Relaxed structures: SnS

Biaxial strain was applied to SnS in the (001) plane. Positive strain is tensile. The atoms and the rest of the lattice relaxed, so that the only stress is the imposed one.

SnS (Pnma), relaxed in r2SCAN (VASP):
{"group": "Pnma", "cell": {"a": 11.379, "b": 3.958, "c": 4.544}, "sites": [["S", "4c", 0.1524, 0.75, 0.5107], ["Sn", "4c", 0.1213, 0.25, 0.133]]}

SnS (Pnma), -1.6% biaxial strain in the (001) plane, relaxed in r2SCAN (VASP):
{"group": "Pnma", "cell": {"a": 11.204, "b": 3.895, "c": 4.654}, "sites": [["S", "4c", 0.1511, 0.75, 0.5139], ["Sn", "4c", 0.1189, 0.25, 0.1435]]}

SnS (Pnma), -1.6% biaxial strain in the (001) plane, relaxed in PBEsol (VASP) (doubtful: it relaxed to a cell whose proportions differ from the given one's by over 8%):
{"group": "Pnma", "cell": {"a": 10.959, "b": 3.924, "c": 4.33}, "sites": [["S", "4c", 0.146, 0.75, 0.5252], ["Sn", "4c", 0.1166, 0.25, 0.1206]]}

SnS (Pnma), -0.8% biaxial strain in the (001) plane, relaxed in r2SCAN (VASP):
{"group": "Pnma", "cell": {"a": 11.295, "b": 3.927, "c": 4.596}, "sites": [["S", "4c", 0.1517, 0.75, 0.5122], ["Sn", "4c", 0.1202, 0.25, 0.1379]]}

SnS (Pnma), -0.8% biaxial strain in the (001) plane, relaxed in PBEsol (VASP) (doubtful: it relaxed to a cell whose proportions differ from the given one's by over 8%):
{"group": "Pnma", "cell": {"a": 11.048, "b": 3.956, "c": 4.277}, "sites": [["S", "4c", 0.1467, 0.75, 0.5234], ["Sn", "4c", 0.1179, 0.25, 0.1132]]}

SnS (Pnma), +0.8% biaxial strain in the (001) plane, relaxed in r2SCAN (VASP):
{"group": "Pnma", "cell": {"a": 11.477, "b": 3.99, "c": 4.49}, "sites": [["S", "4c", 0.1532, 0.75, 0.5092], ["Sn", "4c", 0.1225, 0.25, 0.1275]]}

SnS (Pnma), +0.8% biaxial strain in the (001) plane, relaxed in PBEsol (VASP) (doubtful: it relaxed to a cell whose proportions differ from the given one's by over 8%):
{"group": "Pnma", "cell": {"a": 11.227, "b": 4.02, "c": 4.187}, "sites": [["S", "4c", 0.1482, 0.75, 0.5203], ["Sn", "4c", 0.1201, 0.25, 0.1006]]}

SnS (Pnma), +1.6% biaxial strain in the (001) plane, relaxed in r2SCAN (VASP):
{"group": "Pnma", "cell": {"a": 11.568, "b": 4.022, "c": 4.443}, "sites": [["S", "4c", 0.154, 0.75, 0.5076], ["Sn", "4c", 0.1236, 0.25, 0.123]]}

SnS (Pnma), +1.6% biaxial strain in the (001) plane, relaxed in PBEsol (VASP) (doubtful: it relaxed to a cell whose proportions differ from the given one's by over 8%):
{"group": "Pnma", "cell": {"a": 11.316, "b": 4.052, "c": 4.144}, "sites": [["S", "4c", 0.1491, 0.75, 0.5184], ["Sn", "4c", 0.1212, 0.25, 0.0935]]}

SnS (Pnma), +1.6% biaxial strain in the (001) plane, other dimensions held, relaxed in r2SCAN (VASP):
{"group": "Pnma", "cell": {"a": 11.568, "b": 4.022, "c": 4.543}, "sites": [["S", "4c", 0.1544, 0.75, 0.5062], ["Sn", "4c", 0.124, 0.25, 0.1309]]}

SnS (Pnma), +1.6% biaxial strain in the (001) plane, other dimensions held, relaxed in PBEsol (VASP) (doubtful: it relaxed to a cell whose proportions differ from the given one's by over 8%):
{"group": "Pnma", "cell": {"a": 11.316, "b": 4.052, "c": 4.229}, "sites": [["S", "4c", 0.1491, 0.75, 0.5188], ["Sn", "4c", 0.1213, 0.25, 0.1055]]}
